Relaxed structures: CaF2

In CaF2, every Ca atom was replaced by Mg, Cd or Ba. Each began in the structure of CaF2, and the atoms and the lattice relaxed within its symmetry.

BaF2 (Fm-3m), relaxed in PBE:
{"group": "Fm-3m", "cell": {"a": 6.246}, "sites": [["Ba", "4a", 0, 0, 0], ["F", "8c", 0.25, 0.25, 0.25]]}

CdF2 (Fm-3m), held on the lattice of CaF2, relaxed in PBE:
{"group": "Fm-3m", "cell": {"a": 5.511}, "sites": [["Cd", "4a", 0, 0, 0], ["F", "8c", 0.25, 0.25, 0.25]]}
